Relaxed structures: YAgOTe

In YAgOTe, every Y atom was replaced by In or La. Each began in the structure of YAgOTe, and the atoms and the lattice relaxed within its symmetry.

YAgOTe (P3m1), unstable to distortion according to a learned potential, relaxed in PBEsol (VASP):
{"group": "P3m1", "cell": {"a": 4.01, "c": 6.435}, "sites": [["Ag", "1a", 0, 0, 0.0689], ["O", "1a", 0, 0, 0.4181], ["Te", "1b", "1/3", "2/3", 0.8712], ["Y", "1b", "1/3", "2/3", 0.4024]]}

YAgOTe (P3m1), unstable to distortion according to a learned potential, relaxed in r2SCAN+D3(BJ)-ATM (our DFT code):
{"group": "P3m1", "cell": {"a": 4.065, "c": 6.412}, "sites": [["Ag", "1a", 0, 0, 0.0655], ["O", "1a", 0, 0, 0.418], ["Te", "1b", "1/3", "2/3", 0.8722], ["Y", "1b", "1/3", "2/3", 0.4049]]}

InAgOTe (P3m1), unstable to distortion according to a learned potential, relaxed in PBEsol (VASP):
{"group": "P3m1", "cell": {"a": 3.705, "c": 7.441}, "sites": [["Ag", "1a", 0, 0, 0.0798], ["In", "1b", "1/3", "2/3", 0.4509], ["O", "1a", 0, 0, 0.3851], ["Te", "1b", "1/3", "2/3", 0.8448]]}

InAgOTe (P3m1), unstable to distortion according to a learned potential, relaxed in r2SCAN+D3(BJ)-ATM (our DFT code):
{"group": "P3m1", "cell": {"a": 3.725, "c": 7.432}, "sites": [["Ag", "1a", 0, 0, 0.0797], ["In", "1b", "1/3", "2/3", 0.4513], ["O", "1a", 0, 0, 0.3892], ["Te", "1b", "1/3", "2/3", 0.8405]]}

LaAgOTe (P3m1), unstable to distortion according to a learned potential, relaxed in PBEsol (VASP):
{"group": "P3m1", "cell": {"a": 4.222, "c": 6.501}, "sites": [["Ag", "1a", 0, 0, 0.0571], ["La", "1b", "1/3", "2/3", 0.399], ["O", "1a", 0, 0, 0.4114], ["Te", "1b", "1/3", "2/3", 0.8932]]}

LaAgOTe (P3m1), unstable to distortion according to a learned potential, relaxed in r2SCAN+D3(BJ)-ATM (our DFT code):
{"group": "P3m1", "cell": {"a": 4.262, "c": 6.538}, "sites": [["Ag", "1a", 0, 0, 0.0539], ["La", "1b", "1/3", "2/3", 0.4028], ["O", "1a", 0, 0, 0.4112], ["Te", "1b", "1/3", "2/3", 0.8927]]}

InAgOTe (P3m1), held on the lattice of YAgOTe, relaxed in PBEsol (VASP):
{"group": "P3m1", "cell": {"a": 4.01, "c": 6.435}, "sites": [["Ag", "1a", 0, 0, 0.0616], ["In", "1b", "1/3", "2/3", 0.4211], ["O", "1a", 0, 0, 0.413], ["Te", "1b", "1/3", "2/3", 0.865]]}

InAgOTe (P3m1), held on the lattice of YAgOTe, relaxed in r2SCAN+D3(BJ)-ATM (our DFT code):
{"group": "P3m1", "cell": {"a": 4.065, "c": 6.412}, "sites": [["Ag", "1a", 0, 0, 0.0574], ["In", "1b", "1/3", "2/3", 0.4245], ["O", "1a", 0, 0, 0.4122], ["Te", "1b", "1/3", "2/3", 0.8665]]}
